Relaxed structures from a DFT study of Co on B's site in BN (P63/mmc)

They can include metastable forms and reference structures, such as a clean host or a free molecule. Learned potentials proposed many of the starting structures, and made any amorphous part.

A periodic cell (B47CoN48, charge -1, atomic moments summing to 2.7 μB), relaxed in r2SCAN+rVV10:
96
Lattice="3.7508 -6.4965 6.5286 -7.5016 0 6.5286 -5.001 -8.662 0" pbc="T T T"
N -3.6 -8.027 1.322
B -3.713 -9.402 1.542
B -2.466 -7.242 1.544
N -2.499 -5.776 1.564
B -3.759 -5.021 1.559
N 0.002 -1.445 1.563
B -1.282 -0.731 1.56
B -1.26 -5.057 1.655
N -1.246 -3.612 1.7
B -0.001 -2.877 1.652
N -3.746 -3.586 1.778
B -2.5 -2.888 1.767
N -2.518 -1.46 1.776
N -2.507 -11.546 4.846
B -3.757 -12.267 4.859
N -5.005 -11.546 4.879
B -7.502 -10.105 4.914
B -5.003 -10.102 4.882
B -2.503 -10.103 4.88
N -8.752 -9.383 4.92
N -6.253 -9.382 4.9
N -3.752 -9.383 4.884
N -1.25 -9.385 4.908
B -8.748 -7.939 4.888
B -6.249 -7.939 4.88
B -3.752 -7.939 4.883
B -1.251 -7.941 4.913
N -7.499 -7.218 4.885
N -5 -7.219 4.89
N -2.5 -7.219 4.908
N 0.001 -7.218 4.917
B -7.497 -5.776 4.878
B -5 -5.777 4.887
B -2.502 -5.776 4.908
B -0.003 -5.774 4.899
N -6.249 -5.054 4.893
N -3.75 -5.054 4.914
N -1.252 -5.052 4.91
N 1.243 -5.049 4.855
B -6.249 -3.613 4.9
B -3.751 -3.611 4.92
B -1.253 -3.608 4.905
N -5 -2.889 4.923
N -2.502 -2.887 4.928
B -5 -1.447 4.911
Co -1.246 -13.716 6.92
N -2.648 -14.519 7.844
N -1.254 -12.1 7.838
B -3.783 -13.736 8.067
N -3.755 -12.269 8.069
B -2.498 -11.51 8.066
N -6.252 -12.271 8.202
B -7.496 -11.554 8.215
B -4.991 -11.555 8.166
N -9.972 -10.14 8.242
N -7.488 -10.114 8.228
N -5.002 -10.106 8.206
B -8.738 -9.392 8.237
B -6.245 -9.386 8.219
B -3.76 -9.369 8.241
N -8.708 -7.95 8.246
N -6.237 -7.942 8.225
N -3.756 -7.928 8.239
B -7.483 -7.218 8.229
B -4.999 -7.212 8.217
N -7.5 -5.774 8.203
N -5.008 -5.772 8.205
N -2.515 -5.777 8.235
B -3.756 -5.058 8.21
B -1.268 -5.052 8.237
B -6.258 -5.049 8.201
N -6.251 -3.612 8.197
N -3.742 -3.622 8.218
B -4.992 -2.904 8.223
N -2.52 -10.069 8.265
B -1.254 -9.378 8.288
N -1.259 -7.935 8.297
B -2.503 -7.217 8.254
B -0.007 -7.218 8.287
N -0.041 -5.776 8.261
N -8.752 -13.715 11.344
B -7.486 -14.446 11.394
N -6.245 -13.711 11.387
B -8.752 -12.253 11.381
B -6.245 -12.269 11.39
N -7.495 -11.546 11.38
N -4.996 -11.549 11.401
B -7.5 -10.105 11.423
B -4.999 -10.108 11.419
N -6.249 -9.385 11.432
N -3.749 -9.388 11.42
B -6.252 -7.942 11.432
B -3.75 -7.947 11.407
N -5.001 -7.226 11.393
N -2.5 -7.226 11.4
B -5.017 -5.784 11.391

A periodic cell (B47CoN48, charge +1, atomic moments summing to 0.9 μB), relaxed in r2SCAN+rVV10:
96
Lattice="3.7508 -6.4965 6.5286 -7.5016 0 6.5286 -5.001 -8.662 0" pbc="T T T"
N -3.658 -7.995 1.455
B -3.742 -9.42 1.598
B -2.464 -7.208 1.597
N -2.489 -5.77 1.608
B -3.724 -5.032 1.606
N 0.001 -1.456 1.608
B -1.256 -0.755 1.609
B -1.236 -5.05 1.651
N -3.75 -3.598 1.703
N -1.248 -3.611 1.672
B -2.496 -2.89 1.702
B 0.005 -2.901 1.651
N -2.51 -1.45 1.705
B -3.76 -12.266 4.873
N -5.003 -11.548 4.885
N -2.502 -11.549 4.868
B -7.499 -10.108 4.9
B -5.001 -10.103 4.885
B -2.503 -10.097 4.874
N -8.751 -9.384 4.895
N -6.25 -9.384 4.89
N -3.75 -9.382 4.878
N -1.25 -9.384 4.886
B -8.743 -7.944 4.879
B -6.247 -7.941 4.882
B -3.752 -7.937 4.884
B -1.253 -7.939 4.893
N -7.5 -7.22 4.878
N -5 -7.218 4.888
N -2.5 -7.219 4.893
N 0 -7.218 4.892
B -7.498 -5.777 4.882
B -5.001 -5.776 4.889
B -2.503 -5.776 4.899
B -0.009 -5.777 4.885
N -6.252 -5.053 4.888
N -3.751 -5.054 4.902
N -1.251 -5.055 4.897
N 1.248 -5.051 4.874
B -6.248 -3.612 4.893
B -3.749 -3.612 4.906
B -1.253 -3.611 4.899
N -4.999 -2.887 4.901
N -2.499 -2.888 4.909
B -4.994 -1.449 4.891
Co -1.25 -13.717 7.153
N -2.595 -14.49 7.981
N -1.251 -12.162 7.975
B -3.786 -13.703 8.122
N -3.763 -12.264 8.119
B -2.528 -11.524 8.121
N -6.256 -12.271 8.186
B -7.502 -11.549 8.19
B -5.015 -11.541 8.165
N -9.99 -10.118 8.205
N -7.499 -10.107 8.191
N -5.003 -10.102 8.182
N -2.507 -10.09 8.211
B -8.743 -9.388 8.196
B -6.252 -9.383 8.186
B -3.759 -9.374 8.2
B -1.253 -9.377 8.223
N -8.735 -7.945 8.201
N -6.245 -7.941 8.192
N -3.752 -7.935 8.203
N -1.253 -7.939 8.23
B -7.488 -7.219 8.194
B -5 -7.216 8.192
B -2.502 -7.218 8.21
B -0.007 -7.219 8.224
N -7.496 -5.778 8.186
N -5.002 -5.774 8.197
N -2.506 -5.776 8.211
N -0.017 -5.777 8.211
B -6.249 -5.054 8.187
B -3.752 -5.056 8.191
B -1.263 -5.05 8.202
N -6.246 -3.613 8.187
N -3.747 -3.615 8.203
B -4.995 -2.898 8.197
B -7.473 -14.453 11.422
N -6.25 -13.713 11.402
B -6.243 -12.267 11.4
B -8.752 -12.238 11.416
N -7.5 -11.549 11.397
N -4.999 -11.549 11.406
B -7.502 -10.099 11.405
B -5.001 -10.105 11.412
N -6.252 -9.383 11.411
N -3.75 -9.386 11.416
B -6.258 -7.944 11.41
B -3.751 -7.95 11.408
N -5 -7.219 11.404
N -2.501 -7.22 11.41
B -5.03 -5.791 11.42
N -8.752 -13.714 11.578

A periodic cell (B47CoN48, charge +1, atomic moments summing to 2.7 μB), relaxed in r2SCAN+rVV10:
96
Lattice="3.7508 -6.4965 6.5286 -7.5016 0 6.5286 -5.001 -8.662 0" pbc="T T T"
N -3.647 -8.038 1.501
B -3.711 -9.444 1.612
B -2.475 -7.233 1.626
N -2.51 -5.782 1.61
B -3.737 -5.026 1.584
N 0.01 -1.463 1.61
B -1.244 -0.76 1.611
B -1.25 -5.061 1.651
N -3.751 -3.591 1.674
N -1.252 -3.618 1.662
B -2.492 -2.889 1.682
B 0.005 -2.909 1.651
N -2.506 -1.447 1.689
B -3.757 -12.266 4.868
N -5.001 -11.549 4.886
N -2.503 -11.547 4.858
B -7.5 -10.108 4.901
B -5.003 -10.104 4.888
B -2.504 -10.097 4.868
N -8.751 -9.384 4.894
N -6.252 -9.384 4.892
N -3.752 -9.384 4.878
N -1.25 -9.383 4.881
B -8.743 -7.944 4.883
B -6.248 -7.94 4.888
B -3.752 -7.939 4.883
B -1.253 -7.939 4.888
N -7.5 -7.218 4.88
N -5 -7.219 4.887
N -2.5 -7.218 4.89
N 0 -7.218 4.888
B -7.498 -5.775 4.883
B -5 -5.778 4.89
B -2.502 -5.776 4.895
B -0.008 -5.776 4.881
N -6.25 -5.054 4.883
N -3.75 -5.054 4.895
N -1.251 -5.052 4.894
N 1.249 -5.052 4.871
B -6.25 -3.612 4.887
B -3.75 -3.612 4.9
B -1.253 -3.609 4.897
N -5 -2.889 4.891
N -2.501 -2.888 4.905
B -4.994 -1.451 4.887
Co -1.254 -13.739 7.126
N -1.286 -12.136 7.917
N -2.6 -14.483 8.007
B -2.541 -11.49 8.137
B -3.781 -13.682 8.17
N -6.252 -12.267 8.202
N -3.764 -12.246 8.176
B -7.5 -11.552 8.198
B -5.015 -11.532 8.198
N -9.972 -10.147 8.216
N -7.492 -10.112 8.201
N -5.004 -10.094 8.197
N -2.516 -10.065 8.216
B -8.736 -9.399 8.208
B -6.252 -9.378 8.194
B -3.767 -9.356 8.206
B -1.252 -9.365 8.209
N -8.735 -7.953 8.213
N -6.248 -7.938 8.194
N -3.754 -7.923 8.2
N -1.248 -7.929 8.22
B -7.494 -7.224 8.198
B -5.004 -7.211 8.19
B -2.501 -7.212 8.206
B -0.001 -7.213 8.22
N -7.505 -5.782 8.191
N -5.004 -5.773 8.194
N -2.498 -5.774 8.207
N -0.007 -5.768 8.226
B -6.256 -5.06 8.188
B -3.75 -5.061 8.189
B -1.257 -5.044 8.209
N -6.247 -3.621 8.19
N -3.74 -3.626 8.204
B -4.987 -2.916 8.202
B -7.474 -14.453 11.411
N -6.248 -13.714 11.403
B -6.245 -12.268 11.397
B -8.753 -12.238 11.403
N -7.499 -11.546 11.392
N -5 -11.55 11.405
B -7.501 -10.097 11.398
B -5 -10.107 11.407
N -6.25 -9.384 11.405
N -3.75 -9.384 11.409
B -6.258 -7.944 11.404
B -3.749 -7.948 11.401
N -5 -7.22 11.402
N -2.499 -7.221 11.402
B -5.028 -5.789 11.409
N -8.749 -13.712 11.554

A periodic cell (B47CoN48, charge -2, atomic moments summing to 1.9 μB), relaxed in r2SCAN+rVV10:
96
Lattice="3.7508 -6.4965 6.5286 -7.5016 0 6.5286 -5.001 -8.662 0" pbc="T T T"
B -3.73 -9.374 1.535
N -3.676 -7.982 1.46
B -2.496 -7.238 1.534
N -3.746 -3.591 1.47
B -2.504 -2.882 1.478
N -2.511 -1.453 1.479
N -2.496 -5.771 1.626
B -1.258 -5.056 1.588
N -1.247 -3.608 1.562
B 0 -2.874 1.59
N 0 -1.446 1.632
B -3.773 -5.027 1.732
B -1.28 -0.71 1.74
N -6.372 -8.038 2.131
N -4.973 -5.613 2.128
Co -4.725 -7.37 2.903
B -3.755 -7.931 4.715
N -1.241 -9.381 4.841
B -3.736 -12.273 4.931
N -4.986 -11.555 4.941
N -2.488 -11.551 4.912
B -7.484 -10.102 4.899
B -4.985 -10.108 4.924
B -2.498 -10.104 4.88
N -8.74 -9.382 4.874
N -6.239 -9.39 4.943
N -3.742 -9.397 4.879
B -8.741 -7.935 4.894
B -6.248 -7.936 4.902
B -1.243 -7.931 4.852
N -7.502 -7.21 4.931
N -2.476 -7.208 4.856
N 0.017 -7.216 4.871
B -7.493 -5.769 4.919
B -4.993 -5.768 4.899
B -2.483 -5.775 4.9
B 0.016 -5.773 4.907
N 1.267 -5.054 4.918
N -6.248 -5.043 4.932
N -3.73 -5.046 4.931
N -1.231 -5.049 4.917
B -6.241 -3.609 4.89
B -3.736 -3.612 4.894
B -1.235 -3.608 4.922
N -4.988 -2.886 4.872
N -2.485 -2.886 4.9
B -4.987 -1.443 4.869
N -5.006 -7.207 5.005
B -1.25 -9.38 8.031
N -1.255 -7.934 8.01
B -2.497 -7.217 8.049
B 0.001 -7.214 8.038
B -7.485 -11.554 8.132
N -9.978 -10.131 8.061
N -7.485 -10.112 8.122
N -2.505 -10.089 8.098
B -8.739 -9.388 8.076
B -6.235 -9.39 8.129
B -3.741 -9.381 8.097
N -8.715 -7.945 8.063
N -6.232 -7.944 8.123
N -3.748 -7.935 8.077
B -7.484 -7.224 8.104
B -4.99 -7.217 8.103
N -7.493 -5.778 8.116
N -4.999 -5.773 8.119
N -2.502 -5.775 8.082
N -0.014 -5.773 8.107
B -3.745 -5.058 8.108
B -1.245 -5.057 8.109
B -6.251 -5.05 8.117
N -6.243 -3.61 8.115
N -3.736 -3.619 8.121
B -4.986 -2.895 8.103
N -6.24 -12.273 8.161
B -4.97 -11.563 8.223
N -4.99 -10.11 8.157
B -3.74 -13.753 8.393
N -3.738 -12.275 8.38
B -2.459 -11.532 8.387
B -7.491 -14.435 11.434
N -8.739 -13.714 11.421
N -6.242 -13.71 11.415
B -8.742 -12.272 11.436
B -6.244 -12.267 11.428
N -7.493 -11.546 11.414
N -4.995 -11.543 11.436
B -7.497 -10.102 11.398
B -4.992 -10.102 11.416
N -6.241 -9.381 11.393
N -3.74 -9.38 11.409
B -6.238 -7.937 11.407
B -3.738 -7.938 11.41
N -4.987 -7.216 11.413
N -2.488 -7.218 11.398
B -4.984 -5.773 11.438

A periodic cell (B47CoN48, charge -2, atomic moments summing to 1.8 μB), relaxed in r2SCAN+rVV10:
96
Lattice="3.7508 -6.4965 6.5286 -7.5016 0 6.5286 -5.001 -8.662 0" pbc="T T T"
B -3.772 -5.033 1.328
N -2.507 -5.771 1.474
B -2.482 -7.245 1.606
B -1.264 -5.054 1.568
N -3.753 -3.606 1.615
N -1.256 -3.608 1.626
B -2.511 -2.882 1.643
N -2.516 -1.451 1.649
B -0.005 -2.87 1.679
B -3.735 -9.347 1.763
N -0.002 -1.436 1.774
B -1.27 -0.685 1.777
N -6.37 -7.963 1.893
N -3.639 -7.961 1.867
Co -5.002 -6.751 2.509
B -4.994 -5.762 4.497
N -4.993 -7.229 4.647
B -6.256 -7.939 4.749
N -6.259 -5.038 4.701
N -3.73 -5.038 4.708
B -3.734 -7.946 4.757
N -7.501 -7.208 4.825
N -2.491 -7.21 4.828
B -7.5 -5.76 4.795
B -2.491 -5.762 4.798
B -6.249 -3.604 4.778
B -3.74 -3.604 4.776
N -4.994 -2.879 4.789
N -2.493 -2.875 4.849
N -4.996 -11.54 4.908
B -7.498 -10.094 4.857
B -4.994 -10.098 4.867
N -8.749 -9.373 4.872
N -6.248 -9.377 4.851
N -3.744 -9.38 4.874
B -8.756 -7.924 4.904
B -1.245 -7.941 4.908
N 0.005 -7.211 4.916
B 0.017 -5.764 4.941
N -1.237 -5.044 4.88
B -1.241 -3.599 4.873
B -5 -1.435 4.865
B -3.733 -12.255 5.035
B -2.497 -10.12 5.008
N -1.245 -9.381 4.997
N 1.259 -5.045 5.031
N -2.508 -11.538 5.165
B -1.245 -12.275 5.64
N -1.252 -12.116 7.336
B -2.484 -11.536 7.864
N -3.749 -12.276 8.011
N -6.257 -12.284 8.126
B -7.5 -11.561 8.141
B -4.993 -11.568 8.096
N -7.494 -10.119 8.129
N -4.999 -10.118 8.13
B -8.746 -9.394 8.122
B -6.246 -9.399 8.127
B -1.257 -9.392 8.148
N -8.711 -7.953 8.07
N -6.241 -7.952 8.124
B -7.488 -7.226 8.094
B -0.014 -7.231 8.147
N -7.504 -5.778 8.124
N -5.011 -5.778 8.146
N -2.521 -5.785 8.139
N -0.046 -5.792 8.087
B -6.262 -5.05 8.149
B -3.762 -5.059 8.147
B -1.27 -5.067 8.11
N -3.751 -3.621 8.139
B -3.776 -13.746 8.152
N -9.991 -10.121 8.155
N -2.512 -10.103 8.151
B -3.753 -9.39 8.169
N -1.269 -7.95 8.166
N -3.76 -7.943 8.177
B -5.004 -7.222 8.151
B -2.51 -7.227 8.163
N -6.253 -3.609 8.172
B -4.997 -2.889 8.159
N -4.999 -11.539 11.403
B -5 -10.098 11.408
N -6.248 -9.376 11.431
N -3.747 -9.377 11.387
B -6.243 -7.933 11.448
B -3.746 -7.933 11.449
N -6.249 -13.706 11.537
B -6.259 -12.255 11.547
B -7.495 -10.118 11.547
N -4.994 -7.214 11.473
N -2.496 -7.214 11.454
B -7.512 -14.426 11.598
B -4.979 -5.765 11.61
N -8.745 -13.732 11.746
N -7.485 -11.538 11.691

A periodic cell (B99CoN100, atomic moments summing to 1.8 μB), relaxed in r2SCAN+rVV10:
200
Lattice="12.5026 0 0 6.2513 10.8276 0 0 0 13.0573" pbc="T T T"
N 8.709 0.719 1.55
N 3.789 0.717 1.556
N 6.249 0.72 1.57
B 5.015 1.448 1.571
B 7.482 1.449 1.568
N 5.004 2.893 1.603
N 7.491 2.895 1.603
B 3.755 3.615 1.623
B 6.247 3.619 1.611
B 8.739 3.617 1.623
N 3.753 5.06 1.61
N 6.248 5.062 1.628
N 8.742 5.061 1.613
N 11.241 5.065 1.584
N 13.756 5.062 1.584
B 5 5.785 1.615
B 7.495 5.785 1.618
B 9.993 5.78 1.589
B 12.499 5.774 1.583
B 15.005 5.779 1.585
N 4.999 7.227 1.613
N 7.497 7.227 1.617
N 10.002 7.217 1.583
N 12.5 7.215 1.582
N 14.998 7.218 1.575
B 8.755 7.937 1.585
B 11.252 7.936 1.578
B 13.748 7.937 1.574
B 16.246 7.939 1.579
B 6.248 7.957 1.638
N 8.769 9.369 1.572
N 11.258 9.376 1.575
N 13.744 9.377 1.57
N 16.234 9.374 1.566
B 10.014 10.101 1.566
B 12.5 10.103 1.569
B 14.987 10.103 1.56
B 2.549 1.433 1.685
B 9.948 1.438 1.68
N 2.514 2.89 1.676
N 9.979 2.893 1.676
B 11.228 3.623 1.685
B 13.768 3.618 1.684
N 6.25 9.399 1.702
B 7.529 10.104 1.7
B 17.477 10.106 1.695
N 12.495 2.994 1.849
N 1.386 0.676 1.868
N 11.112 0.682 1.862
Co 12.497 1.448 2.734
B 1.273 0.711 4.945
B 3.757 0.72 4.925
B 6.251 0.722 4.894
B 8.746 0.721 4.925
B 11.229 0.711 4.947
N 5.002 1.444 4.905
N 7.5 1.444 4.905
N 12.502 1.443 4.862
B 2.506 2.89 4.947
B 5.002 2.888 4.906
B 7.5 2.888 4.907
B 9.996 2.89 4.949
B 12.502 2.913 4.947
N 3.751 3.61 4.92
N 6.251 3.61 4.9
N 8.751 3.61 4.922
B 3.751 5.055 4.906
B 6.251 5.054 4.899
B 8.751 5.055 4.908
B 11.251 5.06 4.924
B 13.754 5.059 4.923
N 5.001 5.776 4.9
N 7.502 5.776 4.901
N 10.002 5.776 4.907
N 12.502 5.776 4.908
N 15.003 5.776 4.904
B 5 7.218 4.907
B 7.502 7.218 4.907
B 10.003 7.22 4.896
B 12.503 7.221 4.888
B 15.002 7.22 4.894
N 6.251 7.94 4.921
N 8.752 7.94 4.906
N 11.252 7.941 4.886
N 13.753 7.941 4.885
N 16.252 7.94 4.904
B 6.251 9.379 4.945
B 8.757 9.381 4.923
B 11.254 9.384 4.888
B 13.751 9.384 4.887
B 16.248 9.381 4.922
N 10.003 10.106 4.909
N 12.502 10.106 4.885
N 15.002 10.106 4.908
N 2.505 1.445 4.963
N 9.997 1.445 4.965
N 11.25 3.612 4.957
N 13.755 3.612 4.956
N 7.503 10.104 4.956
N 17.502 10.104 4.956
N 1.25 0.722 8.168
N 3.751 0.722 8.165
N 6.251 0.722 8.16
N 8.752 0.722 8.165
N 11.253 0.722 8.167
B 2.501 1.444 8.172
B 5.001 1.444 8.165
B 7.501 1.444 8.165
B 10.001 1.444 8.172
B 12.503 1.444 8.177
N 2.501 2.888 8.17
N 5.001 2.887 8.164
N 7.502 2.887 8.165
N 10.002 2.888 8.171
N 12.503 2.887 8.168
B 3.751 3.609 8.169
B 6.251 3.609 8.165
B 8.751 3.609 8.169
B 11.252 3.61 8.172
B 13.753 3.61 8.172
N 3.751 5.053 8.164
N 6.251 5.053 8.162
N 8.752 5.053 8.165
N 11.252 5.053 8.166
N 13.753 5.053 8.165
B 5.001 5.775 8.165
B 7.501 5.775 8.165
B 10.002 5.775 8.166
B 12.502 5.775 8.165
B 15.003 5.775 8.165
N 5.001 7.218 8.164
N 7.502 7.218 8.164
N 10.002 7.218 8.161
N 12.503 7.218 8.157
N 15.003 7.218 8.159
B 6.251 7.94 8.168
B 8.752 7.94 8.166
B 11.252 7.94 8.16
B 13.753 7.94 8.159
B 16.253 7.94 8.165
N 6.251 9.384 8.169
N 8.752 9.384 8.165
N 11.252 9.384 8.157
N 13.753 9.384 8.157
N 16.253 9.384 8.164
B 7.502 10.105 8.171
B 10.002 10.106 8.165
B 12.502 10.106 8.159
B 15.003 10.105 8.164
B 17.503 10.105 8.171
B 3.75 0.722 11.428
B 6.251 0.722 11.412
B 8.753 0.722 11.427
N 2.5 1.443 11.442
N 5.001 1.443 11.416
N 7.502 1.443 11.415
N 10.002 1.443 11.441
B 2.5 2.886 11.442
B 5.001 2.887 11.424
B 7.502 2.887 11.423
B 10.003 2.886 11.442
N 3.751 3.608 11.429
N 6.251 3.609 11.421
N 8.752 3.608 11.429
N 11.252 3.608 11.444
N 13.753 3.608 11.444
B 3.751 5.052 11.425
B 6.251 5.052 11.424
B 8.752 5.052 11.427
B 11.252 5.051 11.431
B 13.753 5.051 11.43
N 5.001 5.774 11.423
N 7.502 5.774 11.424
N 10.002 5.774 11.422
N 12.503 5.774 11.421
N 15.003 5.774 11.42
B 5.001 7.218 11.426
B 7.501 7.218 11.427
B 10.002 7.218 11.417
B 12.503 7.218 11.411
B 15.003 7.218 11.415
N 6.251 7.94 11.431
N 8.752 7.939 11.421
N 11.252 7.939 11.408
N 13.753 7.939 11.406
N 16.254 7.939 11.418
B 6.252 9.384 11.443
B 8.751 9.384 11.43
B 11.252 9.384 11.41
B 13.753 9.384 11.408
B 16.254 9.384 11.428
N 7.501 10.105 11.443
N 10.002 10.105 11.418
N 12.503 10.105 11.405
N 15.003 10.105 11.415
N 17.504 10.105 11.442
B 1.249 0.722 11.454
B 11.254 0.722 11.453
N 12.503 1.443 11.451
B 12.503 2.885 11.454

A periodic cell (B99CoN100, charge -2, atomic moments summing to 1.9 μB), relaxed in r2SCAN+rVV10:
200
Lattice="12.5026 0 0 6.2513 10.8276 0 0 0 13.0573" pbc="T T T"
N 1.303 0.686 1.433
N 3.768 0.721 1.534
B 2.487 1.427 1.531
N 13.753 5.08 1.52
B 14.996 5.779 1.523
N 12.493 7.226 1.533
N 14.992 7.22 1.507
B 13.743 7.941 1.523
B 16.242 7.938 1.525
N 8.758 9.363 1.532
N 13.738 9.382 1.535
N 16.226 9.364 1.524
B 7.505 10.119 1.532
B 9.995 10.105 1.539
N 6.249 0.72 1.571
N 8.732 0.717 1.603
B 5.001 1.441 1.572
B 7.501 1.438 1.601
N 2.493 2.894 1.629
N 5 2.888 1.587
N 7.503 2.885 1.645
B 3.732 3.603 1.595
B 6.252 3.604 1.618
N 8.751 5.046 1.642
N 3.747 5.055 1.575
N 6.249 5.05 1.621
N 11.243 5.066 1.601
B 4.995 5.774 1.594
B 7.502 5.77 1.617
B 10.003 5.771 1.599
B 12.494 5.779 1.552
N 4.994 7.214 1.577
N 7.497 7.212 1.586
N 9.999 7.215 1.569
B 8.75 7.935 1.57
B 11.245 7.941 1.555
B 6.244 7.953 1.598
N 6.238 9.38 1.635
N 11.248 9.382 1.555
B 12.494 10.105 1.557
B 14.992 10.104 1.555
B 8.773 3.592 1.714
B 13.726 3.637 1.763
B 17.462 10.109 1.766
B 10.005 1.403 1.892
N 10.008 2.88 1.873
B 11.285 3.621 1.891
N 11.122 0.615 2.165
N 12.527 3.049 2.163
Co 12.781 1.28 2.898
B 1.237 0.73 4.708
B 3.746 0.73 4.871
B 6.252 0.724 4.883
B 8.755 0.724 4.924
B 11.248 0.723 4.934
N 5.006 1.446 4.894
N 7.502 1.445 4.911
N 2.515 1.454 4.885
B 2.506 2.885 4.923
B 5.004 2.889 4.899
B 7.504 2.888 4.914
B 12.5 2.893 4.931
N 3.759 3.613 4.922
N 6.255 3.61 4.905
N 8.75 3.611 4.945
B 13.756 5.047 4.914
B 3.754 5.053 4.9
B 6.254 5.052 4.899
B 8.753 5.052 4.914
B 11.253 5.051 4.922
N 5.005 5.774 4.901
N 7.503 5.773 4.906
N 10.002 5.776 4.911
N 12.504 5.776 4.904
N 15.007 5.775 4.896
B 5.004 7.217 4.902
B 7.503 7.217 4.9
B 10.002 7.218 4.883
B 12.504 7.217 4.872
B 15.007 7.217 4.878
N 6.253 7.932 4.925
N 8.753 7.936 4.895
N 11.253 7.941 4.871
N 13.755 7.94 4.871
N 16.255 7.938 4.899
B 6.257 9.381 4.927
B 8.743 9.385 4.872
B 11.248 9.387 4.857
B 13.756 9.386 4.873
B 16.261 9.386 4.917
N 7.501 10.09 4.887
N 10.002 10.107 4.859
N 12.504 10.106 4.871
N 15.004 10.105 4.907
N 9.993 1.447 4.984
N 12.488 1.453 5.005
B 10.003 2.888 4.96
N 11.246 3.617 4.981
N 13.761 3.614 4.969
N 17.504 10.097 4.975
N 3.752 0.721 8.147
B 2.499 1.443 8.146
B 5.001 1.443 8.149
N 12.503 7.218 8.15
B 8.752 7.941 8.149
B 11.253 7.94 8.146
B 13.753 7.94 8.148
N 8.753 9.384 8.147
N 11.253 9.384 8.144
B 7.502 10.107 8.147
B 10.002 10.106 8.143
B 12.503 10.105 8.147
N 1.251 0.722 8.155
N 6.252 0.721 8.153
N 8.752 0.721 8.168
N 11.253 0.722 8.173
B 7.503 1.443 8.161
B 10.004 1.443 8.171
B 12.504 1.443 8.162
N 2.501 2.887 8.158
N 5.002 2.887 8.156
N 7.502 2.887 8.166
N 10.003 2.887 8.178
N 12.503 2.888 8.172
B 3.75 3.608 8.153
B 6.252 3.608 8.159
B 8.753 3.608 8.169
B 11.254 3.608 8.17
B 13.753 3.608 8.159
N 3.751 5.053 8.155
N 6.252 5.053 8.159
N 8.753 5.053 8.165
N 11.253 5.053 8.167
N 13.753 5.053 8.16
B 5.001 5.775 8.154
B 7.502 5.775 8.158
B 10.003 5.774 8.16
B 12.503 5.774 8.157
B 15.003 5.774 8.153
N 5.001 7.218 8.156
N 7.502 7.218 8.156
N 10.003 7.218 8.152
N 15.003 7.218 8.151
B 6.252 7.941 8.154
B 16.254 7.941 8.154
N 6.252 9.384 8.159
N 13.753 9.384 8.151
N 16.253 9.383 8.161
B 15.004 10.105 8.158
B 17.505 10.107 8.16
B 3.749 0.722 11.42
B 6.253 0.722 11.415
B 8.755 0.722 11.449
N 2.502 1.443 11.43
N 5.003 1.443 11.406
N 7.503 1.443 11.428
B 2.5 2.885 11.441
B 5.002 2.886 11.421
B 7.504 2.886 11.442
N 3.753 3.608 11.415
N 6.253 3.608 11.421
N 8.753 3.608 11.45
N 13.754 3.607 11.442
B 11.254 5.049 11.446
B 13.754 5.049 11.431
B 3.752 5.051 11.415
B 6.253 5.051 11.424
B 8.754 5.051 11.441
N 5.003 5.773 11.408
N 7.503 5.773 11.421
N 10.003 5.773 11.425
N 12.504 5.773 11.414
N 15.005 5.773 11.402
B 5.003 7.218 11.416
B 7.503 7.218 11.421
B 10.002 7.217 11.413
B 12.504 7.216 11.403
B 15.006 7.216 11.403
N 6.253 7.938 11.416
N 8.753 7.938 11.406
N 11.253 7.939 11.394
N 13.755 7.939 11.389
N 16.255 7.939 11.403
B 6.253 9.385 11.442
B 8.751 9.384 11.42
B 11.252 9.383 11.4
B 13.755 9.383 11.405
B 16.257 9.384 11.433
N 7.502 10.104 11.429
N 10.003 10.105 11.401
N 12.504 10.105 11.395
N 15.005 10.105 11.417
N 17.505 10.105 11.444
B 1.249 0.722 11.475
B 11.257 0.722 11.473
N 10.004 1.442 11.465
N 12.503 1.443 11.455
B 10.006 2.885 11.474
B 12.504 2.883 11.472
N 11.254 3.608 11.463
